Relaxed structures: Cr6PdPtN2

Shear strain was applied to Cr6PdPtN2 between [001] and [110]. The strain is the decrease of the right angle between them, in hundredths of a radian. Only the atoms relaxed in the strained cells.

Cr6PdPtN2 (Fm-3m), relaxed in r2SCAN+rVV10:
{"group": "Fm-3m", "cell": {"a": 7.595}, "sites": [["Cr", "24d", 0, 0.25, 0.25], ["N", "8c", 0.25, 0.25, 0.25], ["Pd", "4a", 0, 0, 0], ["Pt", "4b", 0, 0, 0.5]]}

Cr6PdPtN2 (Fm-3m), relaxed in HSE12s:
{"group": "Fm-3m", "cell": {"a": 7.618}, "sites": [["Cr", "24d", 0, 0.25, 0.25], ["N", "8c", 0.25, 0.25, 0.25], ["Pd", "4a", 0, 0, 0], ["Pt", "4b", 0, 0, 0.5]]}

Cr6PdPtN2 (Fm-3m), +2.25% shear strain between [001] and [110], spin-polarized, relaxed in r2SCAN:
{"group": "C2/m", "cell": {"a": 9.225, "b": 5.383, "c": 5.384, "beta": 124.4}, "sites": [["Cr", "2b", 0, 0.5, 0], ["Cr", "2c", 0, 0, 0.5], ["Cr", "4e", 0.25, 0.25, 0], ["Cr", "4f", 0.25, 0.25, 0.5], ["N", "4i", 0.25, 0.5, 0.2498], ["Pd", "2a", 0, 0, 0], ["Pt", "2d", 0, 0.5, 0.5]]}

Cr6PdPtN2 (Fm-3m), +2.25% shear strain between [001] and [110], spin-polarized, relaxed in PBEsol (doubtful):
{"group": "C2/m", "cell": {"a": 9.178, "b": 5.356, "c": 5.356, "beta": 124.4}, "sites": [["Cr", "2b", 0, 0.5, 0], ["Cr", "2c", 0, 0, 0.5], ["Cr", "4e", 0.25, 0.25, 0], ["Cr", "4f", 0.25, 0.25, 0.5], ["N", "4i", 0.25, 0, 0.7501], ["Pd", "2a", 0, 0, 0], ["Pt", "2d", 0, 0.5, 0.5]]}

Cr6PdPtN2 (Fm-3m), +2.25% shear strain between [001] and [110], spin-polarized, relaxed in HSE06:
{"group": "C2/m", "cell": {"a": 9.189, "b": 5.362, "c": 5.363, "beta": 124.4}, "sites": [["Cr", "2b", 0, 0.5, 0], ["Cr", "2c", 0, 0, 0.5], ["Cr", "4e", 0.25, 0.25, 0], ["Cr", "4f", 0.25, 0.25, 0.5], ["N", "4i", 0.25, 0, 0.7503], ["Pd", "2a", 0, 0, 0], ["Pt", "2d", 0, 0.5, 0.5]]}

Cr6PdPtN2 (Fm-3m), +2.25% shear strain between [001] and [110], spin-polarized, relaxed in HSE12s (doubtful):
{"group": "C2/m", "cell": {"a": 9.231, "b": 5.387, "c": 5.387, "beta": 124.4}, "sites": [["Cr", "2b", 0, 0.5, 0], ["Cr", "2c", 0, 0, 0.5], ["Cr", "4e", 0.25, 0.25, 0], ["Cr", "4f", 0.25, 0.25, 0.5], ["N", "4i", 0.25, 0, 0.75], ["Pd", "2a", 0, 0, 0], ["Pt", "2d", 0, 0.5, 0.5]]}

Cr6PdPtN2 (Fm-3m), +4.5% shear strain between [001] and [110], spin-polarized, relaxed in r2SCAN:
{"group": "C2/m", "cell": {"a": 9.126, "b": 5.383, "c": 5.385, "beta": 123.54}, "sites": [["Cr", "2b", 0, 0.5, 0], ["Cr", "2c", 0, 0, 0.5], ["Cr", "4e", 0.25, 0.25, 0], ["Cr", "4f", 0.25, 0.25, 0.5], ["N", "4i", 0.2499, 0.5, 0.2496], ["Pd", "2a", 0, 0, 0], ["Pt", "2d", 0, 0.5, 0.5]]}

Cr6PdPtN2 (Fm-3m), +4.5% shear strain between [001] and [110], spin-polarized, relaxed in PBEsol (doubtful):
{"group": "C2/m", "cell": {"a": 9.08, "b": 5.356, "c": 5.357, "beta": 123.54}, "sites": [["Cr", "2b", 0, 0.5, 0], ["Cr", "2c", 0, 0, 0.5], ["Cr", "4e", 0.25, 0.25, 0], ["Cr", "4f", 0.25, 0.25, 0.5], ["N", "4i", 0.25, 0, 0.7502], ["Pd", "2a", 0, 0, 0], ["Pt", "2d", 0, 0.5, 0.5]]}

Cr6PdPtN2 (Fm-3m), +6.75% shear strain between [001] and [110], spin-polarized, relaxed in r2SCAN (doubtful):
{"group": "C2/m", "cell": {"a": 9.028, "b": 5.383, "c": 5.386, "beta": 122.67}, "sites": [["Cr", "2b", 0, 0.5, 0], ["Cr", "2c", 0, 0, 0.5], ["Cr", "4e", 0.25, 0.25, 0], ["Cr", "4f", 0.25, 0.25, 0.5], ["N", "4i", 0.25, 0.5, 0.2498], ["Pd", "2a", 0, 0, 0], ["Pt", "2d", 0, 0.5, 0.5]]}

Cr6PdPtN2 (Fm-3m), +6.75% shear strain between [001] and [110], spin-polarized, relaxed in PBEsol (doubtful):
{"group": "C2/m", "cell": {"a": 8.982, "b": 5.356, "c": 5.359, "beta": 122.67}, "sites": [["Cr", "2b", 0, 0.5, 0], ["Cr", "2c", 0, 0, 0.5], ["Cr", "4e", 0.25, 0.25, 0], ["Cr", "4f", 0.25, 0.25, 0.5], ["N", "4i", 0.25, 0, 0.7503], ["Pd", "2a", 0, 0, 0], ["Pt", "2d", 0, 0.5, 0.5]]}

Cr6PdPtN2 (Fm-3m), +6.75% shear strain between [001] and [110], spin-polarized, relaxed in r2SCAN+rVV10 (doubtful):
{"group": "C2/m", "cell": {"a": 9.006, "b": 5.37, "c": 5.373, "beta": 122.67}, "sites": [["Cr", "2b", 0, 0.5, 0], ["Cr", "2c", 0, 0, 0.5], ["Cr", "4e", 0.25, 0.25, 0], ["Cr", "4f", 0.25, 0.25, 0.5], ["N", "4i", 0.25, 0.5, 0.2496], ["Pd", "2a", 0, 0, 0], ["Pt", "2d", 0, 0.5, 0.5]]}

Cr6PdPtN2 (Fm-3m), +6.75% shear strain between [001] and [110], spin-polarized, relaxed in HSE12s (doubtful):
{"group": "C2/m", "cell": {"a": 9.034, "b": 5.387, "c": 5.39, "beta": 122.67}, "sites": [["Cr", "2b", 0, 0.5, 0], ["Cr", "2c", 0, 0, 0.5], ["Cr", "4e", 0.25, 0.25, 0], ["Cr", "4f", 0.25, 0.25, 0.5], ["N", "4i", 0.25, 0, 0.7501], ["Pd", "2a", 0, 0, 0], ["Pt", "2d", 0, 0.5, 0.5]]}
